Relaxed structures: HfAsI

One point defect at a time was put into strained HfAsI: As vacancy; I vacancy; Hf interstitial. The perfect cell has 27 atoms. Its lattice was held, and the atoms relaxed.

HfAsI (P3m1), under -1% of biaxial strain in the (0001) plane (on the ordered crystal's own axes), relaxed in PBE+D3(BJ) (VASP):
{"group": "P3m1", "cell": {"a": 3.816, "c": 6.379}, "sites": [["As", "1c", "2/3", "1/3", 0.2488], ["Hf", "1b", "1/3", "2/3", 0.0354], ["I", "1a", 0, 0, 0.7158]]}

A neutral As vacancy in HfAsI (P3m1), under -1% of biaxial strain in the (0001) plane (on the ordered crystal's own axes), 27-atom cell, spin-polarized, relaxed in PBE+D3(BJ) (VASP):
{"group": "R3m", "cell": {"a": 11.449, "c": 19.138}, "sites": [["As", "3a", 0, 0, 0.36], ["As", "3a", 0, 0, 0.6946], ["As", "18c", 0.0018, 0.3285, 0.0279], ["Hf", "9b", 0.1094, 0.2187, 0.103], ["Hf", "9b", 0.1097, 0.5548, 0.4322], ["Hf", "9b", 0.1105, 0.5552, 0.098], ["I", "9b", 0.2214, 0.4428, 0.2038], ["I", "9b", 0.2217, 0.1109, 0.872], ["I", "9b", 0.222, 0.4439, 0.8741]]}

A neutral I vacancy in HfAsI (P3m1), under -1% of biaxial strain in the (0001) plane (on the ordered crystal's own axes), 27-atom cell, spin-polarized, relaxed in PBE+D3(BJ) (VASP):
{"group": "R3m", "cell": {"a": 11.449, "c": 19.138}, "sites": [["As", "9b", 0.1104, 0.2208, 0.2497], ["As", "9b", 0.1106, 0.2213, 0.5843], ["As", "9b", 0.1111, 0.2221, 0.9173], ["Hf", "9b", 0.2197, 0.4395, 0.3198], ["Hf", "9b", 0.2217, 0.4434, 0.9892], ["Hf", "9b", 0.2221, 0.4443, 0.6548], ["I", "3a", 0, 0, 0.095], ["I", "3a", 0, 0, 0.4286], ["I", "18c", 0.0053, 0.3384, 0.4282]]}

A neutral Hf interstitial in HfAsI (P3m1), under -1% of biaxial strain in the (0001) plane (on the ordered crystal's own axes), 27-atom cell, spin-polarized, relaxed in PBE+D3(BJ) (VASP):
{"group": "R3m", "cell": {"a": 11.449, "c": 19.138}, "sites": [["As", "9b", 0.2193, 0.4385, 0.8053], ["As", "9b", 0.2197, 0.1099, 0.8071], ["As", "9b", 0.22, 0.11, 0.4665], ["Hf", "3a", 0, 0, 0.0701], ["Hf", "3a", 0, 0, 0.2204], ["Hf", "3a", 0, 0, 0.5435], ["Hf", "3a", 0, 0, 0.8792], ["Hf", "18c", 0.0115, 0.3427, 0.21], ["I", "9b", 0.0947, 0.5473, 0.6493], ["I", "9b", 0.1055, 0.5528, 0.984], ["I", "9b", 0.1098, 0.2195, 0.6507]]}
